Relaxed structures: EuSrO2

Films of EuSrO2 with (110) faces were cut to different thicknesses. Each has the bulk's composition, and bare surfaces. Indices refer to the conventional cell of the ordered crystal (P4/mmm). On the cubic axes of the simpler crystal in which Sr and Eu aren't told apart, (110) is of the type {100}. The in-plane lattice was held at the bulk's, and all atoms relaxed.

The (110) surface of EuSrO2 (P4/mmm), 5.1 Å film, spin-polarized, relaxed in PBE:
8
Lattice="5.142 0 0 0 5.1287 0 0 0 15.5643" pbc="T T F"
Sr 0 1.282 6.461
Eu 2.571 3.847 6.53
O 0 3.847 6.633
O 2.571 1.282 6.727
O 2.571 3.847 8.838
O 0 1.282 8.931
Eu 2.571 1.282 9.034
Sr 0 3.847 9.103

The (110) surface of EuSrO2 (P4/mmm), 7.7 Å film, spin-polarized, relaxed in PBE:
12
Lattice="5.142 0 0 0 5.1287 0 0 0 18.1287" pbc="T T F"
Sr 0 1.282 6.434
Eu 2.571 3.847 6.537
O 0 3.847 6.561
O 2.571 1.282 6.657
O 0 1.282 9.064
Eu 2.571 1.282 9.064
Sr 0 3.847 9.064
O 2.571 3.847 9.064
O 2.571 1.282 11.472
O 0 3.847 11.567
Eu 2.571 3.847 11.592
Sr 0 1.282 11.695

The (110) surface of EuSrO2 (P4/mmm), 10.3 Å film, spin-polarized, relaxed in PBE:
16
Lattice="5.142 0 0 0 5.1287 0 0 0 20.693" pbc="T T F"
Sr 0 1.282 6.427
Eu 2.571 3.847 6.534
O 0 3.847 6.567
O 2.571 1.282 6.689
O 0 1.282 9.02
O 2.571 3.847 8.979
Eu 2.571 1.282 9.05
Sr 0 3.847 9.056
Sr 0 1.282 11.637
Eu 2.571 3.847 11.643
O 2.571 1.282 11.714
O 0 3.847 11.673
O 2.571 3.847 14.004
O 0 1.282 14.126
Eu 2.571 1.282 14.159
Sr 0 3.847 14.266
